Relaxed structures: K2NaCl3

In K2NaCl3, one Na atom in 4 was replaced by Cd, Hg or Pb. All runs used one cell of 24 atoms, in which the atoms and the lattice relaxed.

K2NaCl3 (P-3m1), relaxed in PBE (VASP):
{"group": "P-3m1", "cell": {"a": 4.335, "c": 10.727}, "sites": [["Cl", "1b", 0, 0, 0.5], ["Cl", "2d", "1/3", "2/3", 0.1438], ["K", "2d", "1/3", "2/3", 0.6779], ["Na", "1a", 0, 0, 0]]}

Cd substituting for Na in K2NaCl3 (P-3m1), 1 in 4, spin-polarized, relaxed in PBE (VASP):
{"group": "P-3m1", "cell": {"a": 8.755, "c": 10.719}, "sites": [["Cd", "1a", 0, 0, 0], ["Cl", "1b", 0, 0, 0.5], ["Cl", "2d", "1/3", "2/3", 0.8548], ["Cl", "3f", 0, 0.5, 0.5], ["Cl", "6i", 0.1722, 0.3444, 0.1475], ["K", "2d", "1/3", "2/3", 0.3289], ["K", "6i", 0.1664, 0.3329, 0.6784], ["Na", "3e", 0, 0.5, 0]]}

Hg substituting for Na in K2NaCl3 (P-3m1), 1 in 4, spin-polarized, relaxed in PBE (VASP):
{"group": "P-3m1", "cell": {"a": 8.769, "c": 10.71}, "sites": [["Cl", "1b", 0, 0, 0.5], ["Cl", "2d", "1/3", "2/3", 0.8547], ["Cl", "3f", 0, 0.5, 0.5], ["Cl", "6i", 0.1736, 0.3471, 0.1484], ["Hg", "1a", 0, 0, 0], ["K", "2d", "1/3", "2/3", 0.3307], ["K", "6i", 0.1662, 0.3324, 0.679], ["Na", "3e", 0, 0.5, 0]]}

Pb substituting for Na in K2NaCl3 (P-3m1), 1 in 4, spin-polarized, relaxed in PBE (VASP):
{"group": "P-3m1", "cell": {"a": 8.926, "c": 10.463}, "sites": [["Cl", "1b", 0, 0, 0.5], ["Cl", "2d", "1/3", "2/3", 0.8467], ["Cl", "3f", 0, 0.5, 0.5], ["Cl", "6i", 0.1796, 0.3591, 0.1387], ["K", "2d", "1/3", "2/3", 0.3318], ["K", "6i", 0.1645, 0.3289, 0.6815], ["Na", "3e", 0, 0.5, 0], ["Pb", "1a", 0, 0, 0]]}
